Relaxed structures: La5Ag2In

One point defect at a time was put into La5Ag2In: In vacancy; La interstitial. The perfect cell has 32 atoms. Its lattice was held, and the atoms relaxed.

La5Ag2In (I4/mcm), relaxed in r2SCAN:
{"group": "I4/mcm", "cell": {"a": 8.58, "c": 13.626}, "sites": [["Ag", "8h", 0.129, 0.371, 0.5], ["In", "4a", 0, 0, 0.25], ["La", "4c", 0, 0, 0], ["La", "16l", 0.1581, 0.3419, 0.1495]]}

La5Ag2In (I4/mcm), relaxed in PBEsol:
{"group": "I4/mcm", "cell": {"a": 8.455, "c": 13.158}, "sites": [["Ag", "8h", 0.1265, 0.3735, 0.5], ["In", "4a", 0, 0, 0.25], ["La", "4c", 0, 0, 0], ["La", "16l", 0.1611, 0.3389, 0.1509]]}

A neutral In vacancy in La5Ag2In (I4/mcm), 32-atom cell, relaxed in r2SCAN:
{"group": "P422", "cell": {"a": 8.58, "c": 13.626}, "sites": [["Ag", "8p", 0.1264, 0.3674, 0.2593], ["In", "1a", 0, 0, 0], ["In", "1c", 0.5, 0.5, 0], ["In", "1d", 0.5, 0.5, 0.5], ["La", "2g", 0, 0, 0.3391], ["La", "2h", 0.5, 0.5, 0.2449], ["La", "8p", 0.1546, 0.3312, 0.8911], ["La", "8p", 0.1647, 0.3449, 0.5965]]}

A neutral In vacancy in La5Ag2In (I4/mcm), 32-atom cell, relaxed in PBEsol:
{"group": "P422", "cell": {"a": 8.455, "c": 13.158}, "sites": [["Ag", "8p", 0.1241, 0.372, 0.2608], ["In", "1a", 0, 0, 0], ["In", "1c", 0.5, 0.5, 0], ["In", "1d", 0.5, 0.5, 0.5], ["La", "2g", 0, 0, 0.33], ["La", "2h", 0.5, 0.5, 0.2475], ["La", "8p", 0.157, 0.3306, 0.8921], ["La", "8p", 0.1661, 0.3394, 0.5928]]}

A neutral La interstitial in La5Ag2In (I4/mcm), 32-atom cell, relaxed in r2SCAN (doubtful: the result may have an error that comes from the set-up or the analysis):
33
Lattice="0 8.5799 0 8.5799 0 0 0 0 -13.6255" pbc="T T T"
La 4.529 4.477 -13.499
La 8.523 8.471 -13.499
Ag 5.151 1.309 -13.28
Ag 3.111 7.849 -13.28
La 7.272 3.051 -11.663
La 1.368 5.728 -11.663
La 2.575 1.845 -11.511
La 5.562 7.438 -11.465
In 8.42 0.269 -10.195
In 4.151 4.579 -10.195
La 5.651 1.836 -8.963
La 2.584 7.349 -8.963
La 7.011 5.989 -8.924
La 1.061 3.359 -8.75
Ag 5.074 7.926 -7.28
Ag 3.046 1.374 -7.054
La 0.06 0.421 -6.84
La 3.999 4.36 -6.84
Ag 7.324 3.568 -6.641
Ag 0.851 5.676 -6.641
La 6.627 6.372 -5.319
La 5.573 1.642 -4.923
La 2.777 7.427 -4.923
La 1.295 3.125 -4.696
In 4.448 4.511 -3.401
In 8.489 8.551 -3.401
La 8.098 4.902 -3.137
La 2.771 1.649 -2.075
La 6.913 2.482 -1.866
La 1.938 6.087 -1.866
La 5.464 7.536 -1.923
Ag 0.98 3.44 -0.289
Ag 7.45 5.549 -0.078

A neutral La interstitial in La5Ag2In (I4/mcm), 32-atom cell, relaxed in PBEsol (doubtful: the result may have an error that comes from the set-up or the analysis):
33
Lattice="0 8.4554 0 8.4554 0 0 0 0 -13.1576" pbc="T T T"
La 4.42 4.427 -13.056
La 8.384 8.391 -13.056
Ag 5.084 1.292 -12.755
Ag 3.064 7.727 -12.755
La 7.175 3.059 -11.256
La 1.297 5.636 -11.256
La 2.543 1.813 -11.042
La 5.508 7.303 -11.014
In 8.279 0.272 -9.839
In 4.084 4.532 -9.839
La 5.619 1.887 -8.7
La 2.469 7.193 -8.7
La 6.977 5.834 -8.591
La 1.027 3.328 -8.426
Ag 4.999 7.813 -7.231
Ag 3.001 1.355 -6.949
La 0.027 0.41 -6.584
La 3.946 4.329 -6.584
Ag 7.227 3.533 -6.273
Ag 0.823 5.585 -6.273
La 6.429 6.382 -5.146
La 5.452 1.55 -4.783
La 2.806 7.359 -4.783
La 1.396 2.96 -4.496
In 4.401 4.427 -3.28
In 8.384 8.41 -3.28
La 7.994 4.817 -3.134
La 2.772 1.584 -1.944
La 5.382 7.429 -1.858
La 6.801 2.456 -1.815
La 1.899 6.011 -1.815
Ag 0.963 3.393 -0.319
Ag 7.337 5.474 -0.138
